Relaxed structures: Ba2CuTeSe6

In Ba2CuTeSe6, every Te atom was replaced by Mo or W. Each began in the structure of Ba2CuTeSe6, and the atoms and the lattice relaxed within its symmetry.

Ba2CuTeSe6 (I4/m), unstable to distortion according to a learned potential, relaxed in PBEsol (GPAW):
{"group": "I4/m", "cell": {"a": 6.69, "c": 12.379}, "sites": [["Ba", "4d", 0, 0.5, 0.25], ["Cu", "2a", 0, 0, 0], ["Se", "4e", 0, 0, 0.2747], ["Se", "8h", 0.1083, 0.3377, 0], ["Te", "2b", 0, 0, 0.5]]}
